Ba5SrPd4Cd4 (C2/m)

Ba5SrPd4Cd4 was derived from Ba3Pd2Zn2 (Immm) by replacing Zn by Cd, then replacing 16.7% of the Ba by Sr in an ordered pattern.

We optimised the atoms and lattice with plane-wave r2SCAN in VASP, keeping the symmetry. For comparison we relaxed it with PBEsol (VASP) and the machine-learned potential PET-OMat-S.

Computing times, on virtual CPUs of a shared Intel Xeon server
Method | k-points | One run
r2SCAN (VASP) | 5×5×5 | 7.4 min on 16 CPUs
PBEsol (VASP) | 5×5×5 | 3.6 min on 16 CPUs
HSE06 (VASP) | 3×3×3 | 50 min on 16 CPUs
PET-OMat-S | n/a | under 1 s on 1 CPU
One run is the wall time to compute the 14-atom cell from scratch, at fixed geometry with those k-points, plus any analysis of its bands, orbitals and charges, which differs between methods.

data_Ba5SrPd4Cd4
_symmetry_space_group_name_H-M 'C2/m'
_symmetry_Int_Tables_number 12
_cell_length_a 6.485
_cell_length_b 21.273
_cell_length_c 6.487
_cell_angle_alpha 90
_cell_angle_beta 91.68
_cell_angle_gamma 90
loop_
_atom_site_label
_atom_site_fract_x
_atom_site_fract_y
_atom_site_fract_z
Cd1 0 0.0683 0.5
Cd2 0 0.4316 0
Pd1 0.2499 0.3553 0.2498
Sr1 0 0 0
Ba1 0 0.5 0.5
Ba2 0.2476 0.1871 0.2489

Property | r2SCAN | PBEsol | PET-OMat-S
Formation energy (eV/atom) | −0.463 | −0.401 | −0.439
Volume per atom (Å³) | 31.95 | 30.23 | 33.02
Bulk modulus (GPa) | n/a | n/a | 28

It has no band gap in r2SCAN.

At 0 K, PET-OMat-S finds a vibration that is very soft or unstable. Its r2SCAN energy of mixing from Ba3Pd2Cd2 and Sr3Pd2Cd2 in the Immm structure is +4 meV/atom.